Relaxed structures: Bi3SbTe6

One point defect at a time was put into Bi3SbTe6: Bi vacancy (site 1 of 3); Te interstitial. The perfect cell has 30 atoms. Its lattice was held, and the atoms relaxed.

Bi3SbTe6 (Cm), relaxed in r2SCAN+D3(BJ):
{"group": "Cm", "cell": {"a": 7.56, "b": 4.365, "c": 20.998, "beta": 96.89}, "sites": [["Bi", "2a", 0.1995, 0.5, 0.0974], ["Bi", "2a", 0.3006, 0, 0.9006], ["Bi", "2a", 0.3015, 0.5, 0.4056], ["Sb", "2a", 0.1986, 0, 0.5971], ["Te", "2a", 0.0011, 0.5, 0.504], ["Te", "2a", 0.1061, 0.5, 0.8179], ["Te", "2a", 0.1071, 0, 0.3226], ["Te", "2a", 0.3919, 0.5, 0.676], ["Te", "2a", 0.3938, 0, 0.18], ["Te", "2a", 0.4999, 0.5, 0.9989]]}

A neutral Bi vacancy (site 1 of 3) in Bi3SbTe6 (Cm), 30-atom cell, relaxed in r2SCAN+D3(BJ):
29
Lattice="0 7.5599 0 -6.547 3.7799 0 -2.1823 1.26 20.8464" pbc="T T T"
Te -2.231 3.808 0.011
Te -4.397 7.584 0.11
Te -0.037 7.576 0.11
Bi -2.476 8.883 2.196
Bi -6.749 9.042 2.196
Te -4.532 2.723 3.748
Te -2.442 6.343 3.748
Te -6.898 6.503 4.229
Te -1.875 3.602 6.372
Te -4.265 7.537 6.598
Te -6.477 11.265 6.598
Sb -2.071 8.671 8.227
Sb -6.363 8.798 8.227
Sb -4.462 5.096 8.372
Te -6.38 6.203 10.19
Te -4.254 2.461 10.256
Te -2.076 6.234 10.256
Bi -4.218 7.522 12.339
Bi -6.441 11.232 12.339
Bi -2.146 3.759 12.457
Te -2.058 1.191 14.103
Te -4.276 4.989 14.131
Te -6.425 8.747 14.103
Te -4.4 2.541 17.176
Te -6.569 6.313 17.156
Te -2.219 6.32 17.176
Bi -2.294 3.844 18.892
Bi -4.399 7.602 18.987
Bi -6.6 11.348 18.987

A neutral Bi vacancy (site 1 of 3) in Bi3SbTe6 (Cm), 30-atom cell, relaxed in PBE+D3(BJ):
29
Lattice="0 7.5494 0 -6.538 3.7747 0 -2.1793 1.2582 20.1147" pbc="T T T"
Te -2.181 3.775 0.003
Te -6.496 3.802 0.091
Te -4.361 7.499 0.091
Bi -2.362 8.831 2.109
Bi -6.649 8.954 2.109
Te -4.439 2.694 3.704
Te -2.373 6.272 3.704
Te -6.87 6.483 4.121
Te -2.02 3.682 6.177
Te -4.312 7.574 6.252
Te -6.536 11.271 6.252
Sb -4.505 5.117 7.983
Sb -2.14 8.704 7.957
Sb -6.429 8.825 7.957
Te -4.264 2.491 9.902
Te -6.456 6.244 9.891
Te -2.11 6.222 9.902
Bi -4.276 7.537 12.004
Bi -6.486 11.259 12.004
Bi -2.162 3.765 12.077
Te -2.092 1.212 13.79
Te -4.318 5.01 13.804
Te -6.454 8.755 13.79
Te -6.497 6.268 16.405
Te -2.162 6.285 16.396
Te -4.345 10.054 16.396
Bi -2.234 3.806 18.164
Bi -4.328 7.578 18.227
Bi -6.548 11.283 18.227

A neutral Te interstitial in Bi3SbTe6 (Cm), 30-atom cell, relaxed in r2SCAN+D3(BJ):
31
Lattice="0 7.5599 0 -6.547 3.7799 0 -2.1823 1.26 20.8464" pbc="T T T"
Te -2.286 3.765 0.253
Te -4.479 7.552 0.256
Te -0.129 7.562 0.286
Bi -4.475 5.041 2.256
Bi -6.645 8.823 2.265
Bi -2.284 8.817 2.265
Te -6.632 6.312 3.976
Te -2.271 6.316 3.966
Te -4.451 10.095 3.975
Te -6.449 3.881 6.57
Te -2.078 3.919 6.596
Te -4.274 7.663 6.579
Sb -2.045 1.363 8.177
Sb -4.225 5.161 8.224
Sb -6.406 8.942 8.204
Te -2.077 6.437 10.029
Te -4.165 2.655 10.112
Te -6.482 6.451 10.173
Bi -6.315 3.818 12.05
Bi -4.198 7.641 12.061
Bi -2.025 4.056 12.194
Te -4.461 5.273 13.833
Te -6.243 8.938 13.826
Te -1.917 7.753 14.182
Te -2.693 2.748 14.718
Te -6.651 6.279 17.341
Te -2.317 6.24 17.396
Te -4.586 10.06 17.455
Bi -2.315 3.734 19.08
Bi -4.519 7.491 19.099
Bi -6.719 11.337 19.118

A neutral Te interstitial in Bi3SbTe6 (Cm), 30-atom cell, relaxed in PBE+D3(BJ):
31
Lattice="0 7.5494 0 -6.538 3.7747 0 -2.1793 1.2582 20.1147" pbc="T T T"
Te -2.281 3.763 0.236
Te -4.464 7.547 0.231
Te -0.148 7.538 0.282
Bi -4.459 5.045 2.198
Bi -6.617 8.808 2.215
Bi -2.273 8.818 2.219
Te -6.604 6.306 3.943
Te -2.25 6.319 3.922
Te -4.425 10.094 3.938
Te -6.44 3.861 6.254
Te -2.089 3.927 6.277
Te -4.29 7.636 6.257
Sb -2.049 1.376 7.845
Sb -4.238 5.159 7.903
Sb -6.4 8.927 7.893
Te -2.069 6.473 9.667
Te -4.127 2.624 9.764
Te -6.479 6.425 9.836
Bi -6.266 3.812 11.664
Bi -1.992 4.101 11.742
Bi -4.178 7.642 11.697
Te -4.468 5.271 13.515
Te -6.237 8.911 13.484
Te -1.865 7.705 13.76
Te -2.746 2.731 14.197
Te -6.665 6.279 16.569
Te -2.314 6.184 16.689
Te -4.623 10.058 16.763
Bi -2.313 3.702 18.383
Bi -4.526 7.462 18.362
Bi -6.743 11.348 18.406
